Relaxed structures: IrRhGe4

In IrRhGe4, one Ge atom in 16 was replaced by Al, As or In. All runs used one cell of 24 atoms, in which the atoms and the lattice relaxed.

IrRhGe4 (Fddd), relaxed in PBEsol:
{"group": "Fddd", "origin": 2, "cell": {"a": 8.272, "b": 8.344, "c": 11.82}, "sites": [["Ge", "32h", 0.1241, 0.3741, 0.2491], ["Ir", "8b", 0.125, 0.125, 0.625], ["Rh", "8a", 0.125, 0.125, 0.125]]}

Al substituting for Ge in IrRhGe4 (Fddd), 1 in 16, relaxed in PBEsol:
24
Lattice="-0.0889 -4.1672 -5.8952 -0.0887 4.1725 -5.8989 8.2644 0.0003 -0.1212" pbc="T T T"
Ge 7.108 -1.022 -8.964
Ge 2.957 -1.036 -8.901
Ge 5.038 1.036 -8.882
Ge 0.888 1.053 -8.843
Rh 5.055 -1.06 -7.475
Ir 0.923 -1.042 -7.351
Rh 0.923 3.133 -7.351
Ge 5.081 -3.117 -5.992
Ge 7.1 -1.023 -5.993
Al 5.076 1.044 -6.001
Ge 7.115 3.115 -5.994
Ge 0.938 -3.128 -5.9
Ge 3.056 -1.008 -5.931
Ge 0.954 1.052 -5.919
Ge 3.039 3.1 -5.932
Ir 3.033 -3.126 -4.478
Rh 7.161 -3.126 -4.541
Rh 3.012 1.046 -4.464
Ir 7.184 1.046 -4.527
Ge 7.21 -1.055 -3.067
Ge 5.111 1.048 -3.085
Ge 3.03 -1.042 -3.005
Ge 0.997 1.033 -2.912
Ir 5.141 -1.026 -1.576

As substituting for Ge in IrRhGe4 (Fddd), 1 in 16, relaxed in PBEsol:
24
Lattice="-0.0859 -4.1759 -5.8741 -0.0842 4.1769 -5.8749 8.3236 0.0018 -0.1271" pbc="T T T"
Rh 7.134 1.046 -10.383
Ir 2.976 1.046 -10.317
Ge 3.007 -1.055 -8.865
Ge 7.139 -1.039 -8.928
Ge 5.085 1.04 -8.904
Ge 0.907 1.052 -8.828
Ir 0.933 -1.041 -7.379
Rh 5.096 -1.03 -7.405
Ir 5.096 3.129 -7.407
Ge 7.214 -1.069 -5.979
As 5.108 1.038 -5.95
Ge 7.228 3.158 -5.98
Ge 0.946 -3.141 -5.905
Ge 5.125 -3.121 -5.95
Ge 3.02 -1.056 -5.916
Ge 0.962 1.053 -5.9
Ge 3.008 3.145 -5.917
Rh 3.07 1.045 -4.461
Ir 7.21 1.044 -4.522
Ge 7.241 -1.046 -3.053
Ge 3.076 -1.029 -2.99
Ge 1.007 1.036 -2.979
Ge 5.154 1.055 -2.967
Rh 1.018 -1.049 -1.503

In substituting for Ge in IrRhGe4 (Fddd), 1 in 16, relaxed in PBEsol:
24
Lattice="-0.092 -4.1879 -5.9447 -0.0883 4.1889 -5.9455 8.2986 0.0037 -0.1209" pbc="T T T"
Rh 7.095 1.05 -10.501
Ir 2.958 1.045 -10.435
Ge 2.955 -1.045 -8.971
Ge 7.152 -1.026 -9.034
Ge 5.058 1.046 -8.998
Ge 0.891 1.055 -8.911
Rh 5.075 -1.143 -7.604
Ir 0.926 -1.03 -7.413
Rh 0.926 3.127 -7.414
In 5.08 1.031 -6.057
Ge 5.1 -3.133 -6.041
Ge 3.033 -1.057 -5.977
Ge 7.16 -1.057 -6.034
Ge 0.956 1.055 -5.972
Ge 3.027 3.151 -5.984
Ge 7.166 3.16 -6.042
Ge 0.936 -3.147 -5.941
Ir 7.308 1.058 -4.505
Rh 2.938 1.054 -4.446
Ge 7.256 -1.054 -3.092
Ge 5.137 1.059 -3.128
Ge 3.029 -1.043 -3.03
Ge 1.006 1.039 -2.881
Ir 5.162 -0.948 -1.665
